Relaxed structures: Nb2ZrC3

The amount of O in Nb2ZrC3 was varied, by putting it in place of one C atom (next to 3 Nb and 3 Zr) in cells of 24 and 12 atoms. In each cell the atoms and the lattice relaxed.

O substituting for C (next to 3 Nb and 3 Zr) in Nb2ZrC3 (P-3m1), 8.33% O, relaxed in PBE (Quantum ESPRESSO):
{"group": "P3m1", "cell": {"a": 6.457, "c": 7.857}, "sites": [["C", "1b", "1/3", "2/3", 0.6759], ["C", "1c", "2/3", "1/3", 0.9945], ["C", "3d", 0.0007, 0.5003, 0.3255], ["C", "3d", 0.1656, 0.3312, 0.003], ["C", "3d", 0.331, 0.1655, 0.6741], ["Nb", "1a", 0, 0, 0.8419], ["Nb", "1b", "1/3", "2/3", 0.1619], ["Nb", "3d", 0.3556, 0.1778, 0.1539], ["Nb", "3d", 0.5022, 0.0045, 0.8392], ["O", "1a", 0, 0, 0.3296], ["Zr", "1c", "2/3", "1/3", 0.4987], ["Zr", "3d", 0.169, 0.338, 0.5036]]}

O substituting for C (next to 3 Nb and 3 Zr) in Nb2ZrC3 (P-3m1), 16.7% O, relaxed in PBE (Quantum ESPRESSO):
12
Lattice="3.2168 0 0 -1.6084 2.7858 0 0 0 15.8865" pbc="T T T"
Nb 0 1.857 1.08
O 1.608 0.929 2.723
Zr 0 0 4.112
C 0 1.857 5.363
Nb 1.608 0.929 6.667
C 0 0 7.957
Nb 0 1.857 9.205
C 1.608 0.929 10.504
Zr 0 0 11.904
C 0 1.857 13.284
Nb 1.608 0.929 14.579
C 0 0 15.885
